Relaxed structures: Li4Mg3Cd

The amount of Au in Li4Mg3Cd was varied, by putting it in place of one Mg atom (14-fold site) in cells of 32 and 16 atoms. In each cell the atoms and the lattice relaxed.

Li4Mg3Cd (R-3m), relaxed in r2SCAN (VASP):
{"group": "R-3m", "cell": {"a": 4.775, "c": 23.421}, "sites": [["Cd", "3b", 0, 0, 0.5], ["Li", "6c", 0, 0, 0.1273], ["Li", "6c", 0, 0, 0.3776], ["Mg", "3a", 0, 0, 0], ["Mg", "6c", 0, 0, 0.2496]]}

Li4Mg3Cd (R-3m), relaxed in PBE (CP2K):
{"group": "R-3m", "cell": {"a": 4.825, "c": 23.599}, "sites": [["Cd", "3b", 0, 0, 0.5], ["Li", "6c", 0, 0, 0.1279], ["Li", "6c", 0, 0, 0.3781], ["Mg", "3a", 0, 0, 0], ["Mg", "6c", 0, 0, 0.253]]}

Au substituting for Mg (14-fold site) in Li4Mg3Cd (R-3m), 8.33% Au, relaxed in LDA (VASP):
{"group": "R3m", "cell": {"a": 9.247, "c": 22.771}, "sites": [["Au", "3a", 0, 0, 0.7367], ["Cd", "3a", 0, 0, 0.4972], ["Cd", "9b", 0.1713, 0.3427, 0.8365], ["Li", "3a", 0, 0, 0.1264], ["Li", "3a", 0, 0, 0.3753], ["Li", "3a", 0, 0, 0.6203], ["Li", "3a", 0, 0, 0.8566], ["Li", "9b", 0.0093, 0.5046, 0.3816], ["Li", "9b", 0.1687, 0.3374, 0.208], ["Li", "9b", 0.1691, 0.3381, 0.9587], ["Li", "9b", 0.1802, 0.3604, 0.4583], ["Mg", "3a", 0, 0, 0.2477], ["Mg", "3a", 0, 0, 0.9994], ["Mg", "9b", 0.1686, 0.3372, 0.0873], ["Mg", "9b", 0.1708, 0.3417, 0.5813], ["Mg", "9b", 0.1737, 0.3473, 0.3352]]}

Au substituting for Mg (14-fold site) in Li4Mg3Cd (R-3m), 16.7% Au, relaxed in LDA (VASP):
16
Lattice="-2.2887 3.9641 0 4.5773 0 0 -2.2887 1.3214 -15.0245" pbc="T T T"
Li -2.289 3.964 -14.019
Mg 0 2.643 -13.086
Li 2.289 1.321 -12.155
Cd -2.289 3.964 -11.223
Li 0 2.643 -10.321
Mg 2.289 1.321 -9.412
Li -2.289 3.964 -8.383
Mg 0 2.643 -7.346
Li 2.289 1.321 -6.378
Au -2.289 3.964 -5.773
Li 0 2.643 -4.721
Cd 2.289 1.321 -3.745
Li -2.289 3.964 -3.136
Mg 0 2.643 -1.936
Li 2.289 1.321 -0.997
Mg -2.289 3.964 -0.054

Au substituting for Mg (14-fold site) in Li4Mg3Cd (R-3m), 16.7% Au, relaxed in r2SCAN (VASP):
16
Lattice="-2.3466 4.0644 0 4.6931 0 0 -2.3466 1.3548 -15.4025" pbc="T T T"
Li -2.347 4.064 -14.372
Mg 0 2.71 -13.444
Li 2.347 1.355 -12.465
Cd -2.347 4.064 -11.501
Li 0 2.71 -10.591
Mg 2.347 1.355 -9.626
Li -2.347 4.064 -8.596
Mg 0 2.71 -7.558
Li 2.347 1.355 -6.509
Au -2.347 4.064 -5.971
Li 0 2.71 -4.847
Cd 2.347 1.355 -3.776
Li -2.347 4.064 -3.24
Mg 0 2.71 -1.962
Li 2.347 1.355 -0.997
Mg -2.347 4.064 -0.064
